Computed properties of Ta2W3Co4 (P-3m1)

Ta2W3Co4 was modelled from Ta2W3Mo4 (P-3m1) by replacing Mo by Co.

Method
Our DFT code relaxed the cell in PBEsol, with our DFT code's soft PAW datasets, plane waves to 420 eV, Gaussian smearing of 0.1 eV. A copy was also relaxed with the hybrid HSE06 (our DFT code) and the machine-learned potential PET-OMat-S.

Computing times, on virtual CPUs of a shared AMD EPYC server
Method | k-points | One run
PBEsol (our DFT code) | 8×8×4 | 68 s on 1 CPU
r2SCAN (Quantum ESPRESSO) | 8×8×4 | not given
HSE06 (our DFT code) | 8×8×4 | 49 s on 12 CPUs
HISS (our DFT code) | 8×8×4 | 52 s on 12 CPUs
PET-OMat-S | n/a | under 1 s on 1 CPU
PBEsol+DMFT (w2dynamics) | 10×10×4 | not given
One run is the wall time to compute the 9-atom cell from scratch, at fixed geometry with those k-points, plus any analysis of its bands, orbitals and charges, which differs between methods. DMFT's k-points and times are for primitive cells, which can have fewer atoms, and one run covers its bands and all the iterations of its loop.

HSE06 tends to make a metal's bands too wide and its moments too large, so a GGA is often nearer to measurement. The density of states is a broadened average over interpolated bands, and can be 20% or more from the value at the Fermi level itself. Bulk Ta2W3Co4 was computed with parallel spins. At its relaxed geometry under PBEsol, the lower of two antiparallel starts ends within 15 meV per magnetic atom, so the true order is left open.

Properties
Property | PBEsol | HSE06 | PET-OMat-S
Formation energy (eV/atom) | 0.137 | −0.066 | 0.115
Spin moment per atom (μB) | 0.76 | 0.93 | n/a
Volume per atom (Å³) | 13.92 | 14.53 | 14.43
Bulk modulus (GPa) | n/a | n/a | 224
Density of states at E_F (states/eV per atom) | 1.16 | 0.36 | n/a

It has no band gap in PBEsol, and the states at the Fermi level are mainly Co d and W d. It has none in HSE06 or HISS either. Dynamical mean-field theory (PBEsol+DMFT in w2dynamics; U = 7.3 eV and J = 0.88 eV on Co d) describes the paramagnet at 600 K. Such results depend on U and J. The paramagnet is a metal whose quasiparticles are damped, so its mass enhancement is rough. It has a mass enhancement of 2.0 and unscreened d moments of up to 0.9 μB.

Stability
At 0 K, PBEsol finds no imaginary vibration at the zone centre. In PBEsol it is unstable against its elements.

Structure
{"space_group": "P-3m1 (No. 164)", "abc_angstrom": [4.303, 4.303, 7.813], "angles": [90, 90, 120], "sites": [["Co", "2c", 0, 0, 0.3276], ["Co", "2d", 0.6667, 0.3333, 0.1199], ["Ta", "2d", 0.3333, 0.6667, 0.209], ["W", "1a", 0, 0, 0], ["W", "2d", 0.6667, 0.3333, 0.4447]]}